Computed properties of Li2CaSiSe4 (I-4)

This crystal was modelled from Na2CdSiSe4 (I-4) by replacing Na by Li, then replacing Cd by Ca.

How was it computed?
We optimised the atoms and lattice with plane-wave HSE06 in our DFT code, keeping the symmetry. For comparison we relaxed it with r2SCAN (our DFT code) and the machine-learned potential PET-MAD-S 1.6.

Computing times, on virtual CPUs of a shared AMD EPYC server
Method | k-points | One run
HSE06 (our DFT code) | 6×6×6 | 55 s on 6 CPUs
r2SCAN (our DFT code) | 6×6×6 | 61 s on 1 CPU
MS2 (GPAW) | 6×6×6 | not given
OFR2 (VASP) | 6×6×6 | not given
r2SCAN50 (our DFT code) | 3×3×3 | 98 s on 1 CPU
PET-MAD-S 1.6 | n/a | under 1 s on 1 CPU
One run is the wall time to compute the 8-atom cell from scratch, at fixed geometry with those k-points, plus any analysis of its bands, orbitals and charges, which differs between methods. Semilocal runs correct the energies, forces and stresses of r2SCAN50 (our DFT code) for a coarse k-mesh, and a single run's time leaves them out.

Where are the atoms?
data_Li2CaSiSe4
_symmetry_space_group_name_H-M 'I-4'
_symmetry_Int_Tables_number 82
_cell_length_a 6.008
_cell_length_b 6.008
_cell_length_c 11.592
_cell_angle_alpha 90
_cell_angle_beta 90
_cell_angle_gamma 90
loop_
_atom_site_label
_atom_site_fract_x
_atom_site_fract_y
_atom_site_fract_z
Li1 0 0 0
Li2 0.5 0 0.25
Si1 0 0.5 0.25
Se1 0.242 0.2994 0.3601
Ca1 0 0 0.5

Li has 4 Se at 2.55 to 2.70 Å; Ca has 4 Se at 2.82 Å; Si has 4 Se at 2.28 Å.

What does the calculation predict?
Property | HSE06 | r2SCAN | PET-MAD-S 1.6
Band gap (eV) | 3.63 | 3.07 | n/a
Formation energy (eV/atom) | −1.216 | −1.252 | −1.260
Volume per atom (Å³) | 26.15 | 26.12 | 25.98
Bulk modulus (GPa) | n/a | n/a | 31
Harmonic-mean electron mass (m_e) | n/a | 0.727 | n/a
Shear modulus (GPa) | n/a | n/a | 10

In HSE06 the gap is nearly direct. r2SCAN50 typically makes a semiconductor's gap 2.2 eV too wide. The hybrid r2SCAN50 in our DFT code disagrees on the band gap, giving 6.08 eV.

What is known of its stability?
At 0 K, HSE06 finds no imaginary vibration at the zone centre.